Relaxed structures: In5GaN2As4

In In5GaN2As4, a fraction x of the In atoms was replaced by Al. Every composition used one cell of 12 atoms with 5 of these sites, and the atoms and the lattice relaxed.

Al2In3GaN2As4 (Cm), relaxed in PBEsol (VASP):
{"group": "Cm", "cell": {"a": 19.954, "b": 3.779, "c": 6.906, "beta": 108.88}, "sites": [["Al", "2a", 0.0669, 0.5, 0.8956], ["Al", "2a", 0.3543, 0.5, 0.9114], ["As", "2a", 0.0041, 0.5, 0.5283], ["As", "2a", 0.174, 0, 0.5341], ["As", "2a", 0.3331, 0.5, 0.5297], ["As", "2a", 0.4955, 0.5, 0.9582], ["Ga", "2a", 0.2134, 0, 0.9144], ["In", "2a", 0.0421, 0, 0.3454], ["In", "2a", 0.2023, 0.5, 0.3202], ["In", "2a", 0.3707, 0, 0.3364], ["N", "2a", 0.1701, 0.5, 0.9843], ["N", "2a", 0.3234, 0, 0.9921]]}

Al3In2GaN2As4 (Cm), unstable to distortion according to a learned potential, relaxed in PBEsol (VASP):
{"group": "Cm", "cell": {"a": 20.012, "b": 3.735, "c": 6.679, "beta": 109.22}, "sites": [["Al", "2a", 0.0666, 0.5, 0.9084], ["Al", "2a", 0.2022, 0.5, 0.3179], ["Al", "2a", 0.3511, 0.5, 0.9044], ["As", "2a", 0.0081, 0.5, 0.5299], ["As", "2a", 0.1804, 0, 0.521], ["As", "2a", 0.3251, 0.5, 0.5126], ["As", "2a", 0.4893, 0.5, 0.9451], ["Ga", "2a", 0.2127, 0, 0.9208], ["In", "2a", 0.0479, 0, 0.343], ["In", "2a", 0.3746, 0, 0.343], ["N", "2a", 0.1701, 0.5, 0.0142], ["N", "2a", 0.3219, 0, 0.9896]]}

Al4InGaN2As4 (Cm), relaxed in PBEsol (VASP):
{"group": "Cm", "cell": {"a": 19.73, "b": 3.697, "c": 6.618, "beta": 109.28}, "sites": [["Al", "2a", 0.0455, 0, 0.3593], ["Al", "2a", 0.0649, 0.5, 0.9055], ["Al", "2a", 0.2004, 0.5, 0.3107], ["Al", "2a", 0.3546, 0.5, 0.906], ["As", "2a", 0.0113, 0.5, 0.5214], ["As", "2a", 0.1721, 0, 0.5059], ["As", "2a", 0.3241, 0.5, 0.5133], ["As", "2a", 0.4943, 0.5, 0.981], ["Ga", "2a", 0.2129, 0, 0.9103], ["In", "2a", 0.3762, 0, 0.344], ["N", "2a", 0.1705, 0.5, 0.0052], ["N", "2a", 0.3231, 0, 0.9874]]}

Al5GaN2As4 (Cm), relaxed in PBEsol (VASP):
{"group": "Cm", "cell": {"a": 19.407, "b": 3.692, "c": 6.464, "beta": 109.24}, "sites": [["Al", "2a", 0.0435, 0, 0.3744], ["Al", "2a", 0.065, 0.5, 0.8968], ["Al", "2a", 0.2019, 0.5, 0.3176], ["Al", "2a", 0.3596, 0.5, 0.9044], ["Al", "2a", 0.3676, 0, 0.3241], ["As", "2a", 0.1718, 0, 0.5118], ["As", "2a", 0.3299, 0.5, 0.4962], ["As", "2a", 0.4972, 0, 0.5103], ["As", "2a", 0.4985, 0.5, 0.9887], ["Ga", "2a", 0.215, 0, 0.9148], ["N", "2a", 0.1716, 0.5, 0.0044], ["N", "2a", 0.3285, 0, 0.0066]]}
